Relaxed structures: VWN2

In VWN2, one V atom in 12 (site 3 of 3) was replaced by Ti, Mn or Ni. All runs used one cell of 48 atoms, in which the atoms and the lattice relaxed.

VWN2 (P3m1), relaxed in r2SCAN:
{"group": "P3m1", "cell": {"a": 2.81, "c": 16.485}, "sites": [["N", "1c", "2/3", "1/3", 0.1645], ["N", "1c", "2/3", "1/3", 0.327], ["N", "1c", "2/3", "1/3", 0.502], ["N", "1c", "2/3", "1/3", 0.6751], ["N", "1c", "2/3", "1/3", 0.8354], ["N", "1c", "2/3", "1/3", 0.9961], ["V", "1a", 0, 0, 0.2468], ["V", "1a", 0, 0, 0.7562], ["V", "1a", 0, 0, 0.9138], ["W", "1a", 0, 0, 0.0803], ["W", "1a", 0, 0, 0.4132], ["W", "1a", 0, 0, 0.5895]]}

VWN2 (P3m1), relaxed in PBEsol:
{"group": "P3m1", "cell": {"a": 2.795, "c": 16.409}, "sites": [["N", "1c", "2/3", "1/3", 0.0045], ["N", "1c", "2/3", "1/3", 0.1645], ["N", "1c", "2/3", "1/3", 0.3241], ["N", "1c", "2/3", "1/3", 0.498], ["N", "1c", "2/3", "1/3", 0.6737], ["N", "1c", "2/3", "1/3", 0.8352], ["V", "1a", 0, 0, 0.0861], ["V", "1a", 0, 0, 0.2438], ["V", "1a", 0, 0, 0.7533], ["W", "1a", 0, 0, 0.4104], ["W", "1a", 0, 0, 0.5868], ["W", "1a", 0, 0, 0.9198]]}

VWN2 (P3m1), relaxed in HISS:
{"group": "P3m1", "cell": {"a": 2.784, "c": 16.298}, "sites": [["N", "1c", "2/3", "1/3", 0.1644], ["N", "1c", "2/3", "1/3", 0.3266], ["N", "1c", "2/3", "1/3", 0.5022], ["N", "1c", "2/3", "1/3", 0.6754], ["N", "1c", "2/3", "1/3", 0.8353], ["N", "1c", "2/3", "1/3", 0.9962], ["V", "1a", 0, 0, 0.2468], ["V", "1a", 0, 0, 0.7567], ["V", "1a", 0, 0, 0.9134], ["W", "1a", 0, 0, 0.0802], ["W", "1a", 0, 0, 0.413], ["W", "1a", 0, 0, 0.5899]]}

VWN2 (P3m1), relaxed in HSE06:
{"group": "P3m1", "cell": {"a": 2.794, "c": 16.371}, "sites": [["N", "1c", "2/3", "1/3", 0.0041], ["N", "1c", "2/3", "1/3", 0.1646], ["N", "1c", "2/3", "1/3", 0.3242], ["N", "1c", "2/3", "1/3", 0.4979], ["N", "1c", "2/3", "1/3", 0.6738], ["N", "1c", "2/3", "1/3", 0.8352], ["V", "1a", 0, 0, 0.0863], ["V", "1a", 0, 0, 0.2435], ["V", "1a", 0, 0, 0.7533], ["W", "1a", 0, 0, 0.4103], ["W", "1a", 0, 0, 0.5869], ["W", "1a", 0, 0, 0.9198]]}

Ti substituting for V (site 3 of 3) in VWN2 (P3m1), 1 in 12, relaxed in r2SCAN:
{"group": "P3m1", "cell": {"a": 5.628, "c": 16.511}, "sites": [["N", "1b", "1/3", "2/3", 0.1648], ["N", "1b", "1/3", "2/3", 0.327], ["N", "1b", "1/3", "2/3", 0.5018], ["N", "1b", "1/3", "2/3", 0.6747], ["N", "1b", "1/3", "2/3", 0.8355], ["N", "1b", "1/3", "2/3", 0.9966], ["N", "3d", 0.3334, 0.1667, 0.5018], ["N", "3d", 0.3334, 0.1667, 0.3271], ["N", "3d", 0.3338, 0.1669, 0.1653], ["N", "3d", 0.3338, 0.1669, 0.6742], ["N", "3d", 0.3347, 0.1673, 0.998], ["N", "3d", 0.3358, 0.1679, 0.8337], ["Ti", "1a", 0, 0, 0.9133], ["V", "1a", 0, 0, 0.2472], ["V", "1a", 0, 0, 0.7549], ["V", "3d", 0.0015, 0.5008, 0.9137], ["V", "3d", 0.5001, 0.0001, 0.2473], ["V", "3d", 0.5005, 0.0011, 0.7558], ["W", "1a", 0, 0, 0.0813], ["W", "1a", 0, 0, 0.4132], ["W", "1a", 0, 0, 0.5891], ["W", "3d", 0.0002, 0.5001, 0.5892], ["W", "3d", 0.5, 0, 0.0809], ["W", "3d", 0.5, 0.0001, 0.4132]]}

Ti substituting for V (site 3 of 3) in VWN2 (P3m1), 1 in 12, relaxed in PBEsol:
{"group": "P3m1", "cell": {"a": 5.599, "c": 16.432}, "sites": [["N", "1b", "1/3", "2/3", 0.165], ["N", "1b", "1/3", "2/3", 0.3264], ["N", "1b", "1/3", "2/3", 0.502], ["N", "1b", "1/3", "2/3", 0.6755], ["N", "1b", "1/3", "2/3", 0.8356], ["N", "1b", "1/3", "2/3", 0.9958], ["N", "3d", 0.3334, 0.1667, 0.5019], ["N", "3d", 0.3334, 0.1667, 0.3265], ["N", "3d", 0.3337, 0.1669, 0.1655], ["N", "3d", 0.3337, 0.1669, 0.6751], ["N", "3d", 0.335, 0.1675, 0.9972], ["N", "3d", 0.3363, 0.1681, 0.8339], ["Ti", "1a", 0, 0, 0.9135], ["V", "1a", 0, 0, 0.247], ["V", "1a", 0, 0, 0.755], ["V", "3d", 0.001, 0.5005, 0.9139], ["V", "3d", 0.5001, 0.0002, 0.2471], ["V", "3d", 0.5005, 0.001, 0.7557], ["W", "1a", 0, 0, 0.081], ["W", "1a", 0, 0, 0.4131], ["W", "1a", 0, 0, 0.5892], ["W", "3d", 0, 0.5, 0.0808], ["W", "3d", 0.0001, 0.5001, 0.5893], ["W", "3d", 0.5, 0.0001, 0.4132]]}

Ti substituting for V (site 3 of 3) in VWN2 (P3m1), 1 in 12, relaxed in HSE06:
{"group": "P3m1", "cell": {"a": 5.594, "c": 16.403}, "sites": [["N", "1b", "1/3", "2/3", 0.165], ["N", "1b", "1/3", "2/3", 0.3263], ["N", "1b", "1/3", "2/3", 0.502], ["N", "1b", "1/3", "2/3", 0.6754], ["N", "1b", "1/3", "2/3", 0.8356], ["N", "1b", "1/3", "2/3", 0.9962], ["N", "3d", 0.3334, 0.1667, 0.5019], ["N", "3d", 0.3335, 0.1667, 0.3264], ["N", "3d", 0.3339, 0.1669, 0.1656], ["N", "3d", 0.334, 0.167, 0.6749], ["N", "3d", 0.3346, 0.1673, 0.9978], ["N", "3d", 0.3358, 0.1679, 0.8336], ["Ti", "1a", 0, 0, 0.9131], ["V", "1a", 0, 0, 0.2472], ["V", "1a", 0, 0, 0.7549], ["V", "3d", 0, 0.5, 0.2472], ["V", "3d", 0.0018, 0.5009, 0.9137], ["V", "3d", 0.5005, 0.0011, 0.7559], ["W", "1a", 0, 0, 0.0813], ["W", "1a", 0, 0, 0.413], ["W", "1a", 0, 0, 0.5892], ["W", "3d", 0.0001, 0.5, 0.4131], ["W", "3d", 0.0003, 0.5002, 0.5893], ["W", "3d", 0.5, 0.0001, 0.0809]]}

Mn substituting for V (site 3 of 3) in VWN2 (P3m1), 1 in 12, spin-polarized, relaxed in r2SCAN:
{"group": "P3m1", "cell": {"a": 5.632, "c": 16.497}, "sites": [["Mn", "1a", 0, 0, 0.9105], ["N", "1b", "1/3", "2/3", 0.1652], ["N", "1b", "1/3", "2/3", 0.3274], ["N", "1b", "1/3", "2/3", 0.5017], ["N", "1b", "1/3", "2/3", 0.6738], ["N", "1b", "1/3", "2/3", 0.8358], ["N", "1b", "1/3", "2/3", 0.9964], ["N", "3d", 0.3328, 0.1664, 0.1654], ["N", "3d", 0.333, 0.1665, 0.6741], ["N", "3d", 0.3333, 0.1667, 0.5018], ["N", "3d", 0.3334, 0.1667, 0.3273], ["N", "3d", 0.3398, 0.1699, 0.9999], ["N", "3d", 0.3419, 0.1709, 0.8322], ["V", "1a", 0, 0, 0.2469], ["V", "1a", 0, 0, 0.7563], ["V", "3d", 0.0005, 0.5002, 0.9135], ["V", "3d", 0.5003, 0.0005, 0.2474], ["V", "3d", 0.5016, 0.0032, 0.7558], ["W", "1a", 0, 0, 0.0798], ["W", "1a", 0, 0, 0.4131], ["W", "1a", 0, 0, 0.589], ["W", "3d", 0.5002, 0.0005, 0.4133], ["W", "3d", 0.5003, 0.0005, 0.5892], ["W", "3d", 0.5007, 0.0014, 0.0814]]}

Mn substituting for V (site 3 of 3) in VWN2 (P3m1), 1 in 12, spin-polarized, relaxed in PBEsol:
{"group": "P3m1", "cell": {"a": 5.595, "c": 16.403}, "sites": [["Mn", "1a", 0, 0, 0.9104], ["N", "1b", "1/3", "2/3", 0.1654], ["N", "1b", "1/3", "2/3", 0.3267], ["N", "1b", "1/3", "2/3", 0.5017], ["N", "1b", "1/3", "2/3", 0.6751], ["N", "1b", "1/3", "2/3", 0.8358], ["N", "1b", "1/3", "2/3", 0.9953], ["N", "3d", 0.3326, 0.1663, 0.1652], ["N", "3d", 0.3328, 0.1664, 0.6756], ["N", "3d", 0.3333, 0.1667, 0.3264], ["N", "3d", 0.3333, 0.1667, 0.5019], ["N", "3d", 0.3391, 0.1696, 0.834], ["N", "3d", 0.3391, 0.1696, 0.9977], ["V", "1a", 0, 0, 0.2464], ["V", "1a", 0, 0, 0.7569], ["V", "3d", 0.5001, 0.0002, 0.9139], ["V", "3d", 0.5003, 0.0006, 0.247], ["V", "3d", 0.501, 0.0021, 0.7562], ["W", "1a", 0, 0, 0.0787], ["W", "1a", 0, 0, 0.413], ["W", "1a", 0, 0, 0.5894], ["W", "3d", 0.5001, 0.0002, 0.4132], ["W", "3d", 0.5002, 0.0005, 0.5896], ["W", "3d", 0.5007, 0.0014, 0.0809]]}

Ni substituting for V (site 3 of 3) in VWN2 (P3m1), 1 in 12, relaxed in r2SCAN (doubtful: the result may have an error that comes from the set-up or the analysis):
{"group": "P3m1", "cell": {"a": 5.628, "c": 16.496}, "sites": [["N", "1b", "1/3", "2/3", 0.1659], ["N", "1b", "1/3", "2/3", 0.3278], ["N", "1b", "1/3", "2/3", 0.5014], ["N", "1b", "1/3", "2/3", 0.6735], ["N", "1b", "1/3", "2/3", 0.8367], ["N", "1b", "1/3", "2/3", 0.9962], ["N", "3d", 0.3322, 0.1661, 0.6742], ["N", "3d", 0.3327, 0.1663, 0.166], ["N", "3d", 0.333, 0.1665, 0.3273], ["N", "3d", 0.3332, 0.1666, 0.5015], ["N", "3d", 0.3407, 0.1704, 0.0014], ["N", "3d", 0.343, 0.1715, 0.8325], ["Ni", "1a", 0, 0, 0.8981], ["V", "1a", 0, 0, 0.2465], ["V", "1a", 0, 0, 0.7554], ["V", "3d", 0.5, 0.0001, 0.9141], ["V", "3d", 0.5004, 0.0009, 0.2477], ["V", "3d", 0.5018, 0.0037, 0.7565], ["W", "1a", 0, 0, 0.0786], ["W", "1a", 0, 0, 0.4128], ["W", "1a", 0, 0, 0.5885], ["W", "3d", 0.5002, 0.0005, 0.4135], ["W", "3d", 0.5004, 0.0007, 0.5895], ["W", "3d", 0.5014, 0.0029, 0.0819]]}

Ni substituting for V (site 3 of 3) in VWN2 (P3m1), 1 in 12, relaxed in PBEsol:
{"group": "P3m1", "cell": {"a": 5.599, "c": 16.407}, "sites": [["N", "1b", "1/3", "2/3", 0.1661], ["N", "1b", "1/3", "2/3", 0.3271], ["N", "1b", "1/3", "2/3", 0.5014], ["N", "1b", "1/3", "2/3", 0.6744], ["N", "1b", "1/3", "2/3", 0.8367], ["N", "1b", "1/3", "2/3", 0.9952], ["N", "3d", 0.3323, 0.1661, 0.6752], ["N", "3d", 0.3325, 0.1663, 0.1661], ["N", "3d", 0.3332, 0.1666, 0.3266], ["N", "3d", 0.3333, 0.1667, 0.5015], ["N", "3d", 0.3415, 0.1708, 0.0004], ["N", "3d", 0.3436, 0.1718, 0.8327], ["Ni", "1a", 0, 0, 0.901], ["V", "1a", 0, 0, 0.2463], ["V", "1a", 0, 0, 0.756], ["V", "3d", 0.5004, 0.0007, 0.9142], ["V", "3d", 0.5004, 0.0008, 0.2475], ["V", "3d", 0.5017, 0.0034, 0.7564], ["W", "1a", 0, 0, 0.0781], ["W", "1a", 0, 0, 0.4128], ["W", "1a", 0, 0, 0.5888], ["W", "3d", 0.5001, 0.0002, 0.4135], ["W", "3d", 0.5003, 0.0006, 0.5896], ["W", "3d", 0.5014, 0.0028, 0.0817]]}

Ni substituting for V (site 3 of 3) in VWN2 (P3m1), 1 in 12, relaxed in HSE06 (doubtful: the result may have an error that comes from the set-up or the analysis):
{"group": "P3m1", "cell": {"a": 5.595, "c": 16.406}, "sites": [["N", "1b", "1/3", "2/3", 0.1667], ["N", "1b", "1/3", "2/3", 0.3274], ["N", "1b", "1/3", "2/3", 0.501], ["N", "1b", "1/3", "2/3", 0.6736], ["N", "1b", "1/3", "2/3", 0.8367], ["N", "1b", "1/3", "2/3", 0.9967], ["N", "3d", 0.3322, 0.1661, 0.6745], ["N", "3d", 0.3327, 0.1663, 0.3268], ["N", "3d", 0.3329, 0.1664, 0.1665], ["N", "3d", 0.333, 0.1665, 0.5017], ["N", "3d", 0.3406, 0.1703, 0.0022], ["N", "3d", 0.3424, 0.1712, 0.8319], ["Ni", "1a", 0, 0, 0.895], ["V", "1a", 0, 0, 0.2464], ["V", "1a", 0, 0, 0.7542], ["V", "3d", 0.0007, 0.5003, 0.9141], ["V", "3d", 0.5004, 0.0007, 0.248], ["V", "3d", 0.5021, 0.0041, 0.7565], ["W", "1a", 0, 0, 0.0792], ["W", "1a", 0, 0, 0.412], ["W", "1a", 0, 0, 0.5881], ["W", "3d", 0.5007, 0.0015, 0.4136], ["W", "3d", 0.5009, 0.0018, 0.5895], ["W", "3d", 0.5014, 0.0029, 0.0823]]}
